Relaxed structures: MnRh6Al5

Films of MnRh6Al5 with (010) faces were cut to different thicknesses. Each has the bulk's composition, and bare surfaces. Indices refer to the conventional cell of the ordered crystal (Cmmm). On the cubic axes of the simpler crystal in which Al and Mn aren't told apart, (010) is of the type {110}. The in-plane lattice was held at the bulk's, and all atoms relaxed.

MnRh6Al5 (Cmmm), spin-polarized, relaxed in PBEsol:
{"group": "Cmmm", "cell": {"a": 4.208, "b": 12.625, "c": 5.957}, "sites": [["Al", "2d", 0, 0, 0.5], ["Al", "4i", 0, 0.336, 0], ["Al", "4j", 0, 0.3336, 0.5], ["Mn", "2a", 0, 0, 0], ["Rh", "4l", 0, 0.5, 0.2542], ["Rh", "8n", 0, 0.1683, 0.2509]]}

The (010) surface of MnRh6Al5 (Cmmm), 6.3 Å film, spin-polarized, relaxed in r2SCAN:
12
Lattice="5.9806 0 0 0 4.2233 0 0 0 17.2504" pbc="T T F"
Al 2.99 0 6.47
Al 0 0 6.55
Rh 1.523 2.112 6.567
Rh 4.457 2.112 6.567
Rh 1.531 0 8.625
Rh 4.449 0 8.625
Mn 0 2.112 8.625
Al 2.99 2.112 8.625
Al 0 0 10.7
Rh 1.523 2.112 10.684
Rh 4.457 2.112 10.684
Al 2.99 0 10.78

The (010) surface of MnRh6Al5 (Cmmm), 6.3 Å film, spin-polarized, relaxed in PBEsol:
12
Lattice="5.9565 0 0 0 4.2076 0 0 0 17.2504" pbc="T T F"
Al 0 0 6.539
Al 2.978 0 6.457
Rh 1.506 2.104 6.602
Rh 4.45 2.104 6.602
Rh 1.512 0 8.625
Rh 4.445 0 8.625
Mn 0 2.104 8.625
Al 2.978 2.104 8.625
Rh 1.506 2.104 10.649
Rh 4.45 2.104 10.649
Al 0 0 10.711
Al 2.978 0 10.793

The (010) surface of MnRh6Al5 (Cmmm), 12.6 Å film, spin-polarized, relaxed in r2SCAN:
24
Lattice="5.9806 0 0 0 4.2233 0 0 0 23.563" pbc="T T F"
Al 0 0 6.527
Al 2.99 0 6.451
Rh 1.521 2.112 6.554
Rh 4.46 2.112 6.554
Mn 0 2.112 8.587
Al 2.99 2.112 8.589
Rh 1.528 0 8.652
Rh 4.453 0 8.652
Al 0 0 10.701
Al 2.99 0 10.725
Rh 1.506 2.112 10.753
Rh 4.475 2.112 10.753
Rh 1.506 0 12.81
Rh 4.475 0 12.81
Al 2.99 2.112 12.838
Al 0 2.112 12.862
Rh 1.528 2.112 14.911
Rh 4.453 2.112 14.911
Mn 0 0 14.976
Al 2.99 0 14.974
Rh 1.521 0 17.009
Rh 4.46 0 17.009
Al 0 2.112 17.036
Al 2.99 2.112 17.112

The (010) surface of MnRh6Al5 (Cmmm), 12.6 Å film, spin-polarized, relaxed in PBEsol:
24
Lattice="5.9565 0 0 0 4.2076 0 0 0 23.563" pbc="T T F"
Al 2.978 0 6.438
Al 0 0 6.53
Rh 1.509 2.104 6.601
Rh 4.447 2.104 6.601
Mn 0 2.104 8.598
Al 2.978 2.104 8.617
Rh 1.511 0 8.66
Rh 4.445 0 8.66
Al 0 0 10.694
Al 2.978 0 10.723
Rh 1.493 2.104 10.752
Rh 4.463 2.104 10.752
Rh 1.493 0 12.811
Rh 4.463 0 12.811
Al 2.978 2.104 12.839
Al 0 2.104 12.869
Al 2.978 0 14.946
Rh 1.511 2.104 14.903
Rh 4.445 2.104 14.903
Mn 0 0 14.965
Rh 1.509 0 16.962
Rh 4.447 0 16.962
Al 0 2.104 17.033
Al 2.978 2.104 17.125

The (010) surface of MnRh6Al5 (Cmmm), 18.9 Å film, spin-polarized, relaxed in r2SCAN:
36
Lattice="5.9806 0 0 0 4.2233 0 0 0 29.8756" pbc="T T F"
Al 2.99 0 6.444
Al 0 0 6.516
Rh 1.52 2.112 6.542
Rh 4.46 2.112 6.542
Rh 1.528 0 8.643
Rh 4.453 0 8.643
Mn 0 2.112 8.574
Al 2.99 2.112 8.578
Al 0 0 10.684
Al 2.99 0 10.711
Rh 1.504 2.112 10.749
Rh 4.476 2.112 10.749
Rh 1.507 0 12.805
Rh 4.473 0 12.805
Al 0 2.112 12.849
Al 2.99 2.112 12.825
Mn 0 0 14.938
Al 2.99 0 14.938
Rh 1.53 2.112 14.938
Rh 4.451 2.112 14.938
Al 0 2.112 17.026
Rh 1.507 0 17.071
Rh 4.473 0 17.071
Al 2.99 2.112 17.05
Rh 1.504 2.112 19.127
Rh 4.476 2.112 19.127
Al 0 0 19.191
Al 2.99 0 19.164
Rh 1.528 0 21.233
Rh 4.453 0 21.233
Mn 0 2.112 21.302
Al 2.99 2.112 21.298
Rh 1.52 2.112 23.333
Rh 4.46 2.112 23.333
Al 0 0 23.36
Al 2.99 0 23.431

The (010) surface of MnRh6Al5 (Cmmm), 18.9 Å film, spin-polarized, relaxed in PBEsol:
36
Lattice="5.9565 0 0 0 4.2076 0 0 0 29.8756" pbc="T T F"
Al 2.978 0 6.435
Al 0 0 6.53
Rh 1.509 2.104 6.601
Rh 4.447 2.104 6.601
Mn 0 2.104 8.597
Al 2.978 2.104 8.615
Rh 1.512 0 8.663
Rh 4.445 0 8.663
Al 0 0 10.688
Al 2.978 0 10.722
Rh 1.492 2.104 10.759
Rh 4.464 2.104 10.759
Rh 1.495 0 12.818
Rh 4.461 0 12.818
Al 2.978 2.104 12.836
Al 0 2.104 12.863
Mn 0 0 14.938
Al 2.978 0 14.938
Rh 1.514 2.104 14.938
Rh 4.442 2.104 14.938
Al 0 2.104 17.013
Al 2.978 2.104 17.04
Rh 1.495 0 17.058
Rh 4.461 0 17.058
Rh 1.492 2.104 19.117
Rh 4.464 2.104 19.117
Al 0 0 19.187
Al 2.978 0 19.154
Rh 1.512 0 21.213
Rh 4.445 0 21.213
Mn 0 2.104 21.279
Al 2.978 2.104 21.261
Al 0 0 23.346
Rh 1.509 2.104 23.275
Rh 4.447 2.104 23.275
Al 2.978 0 23.44
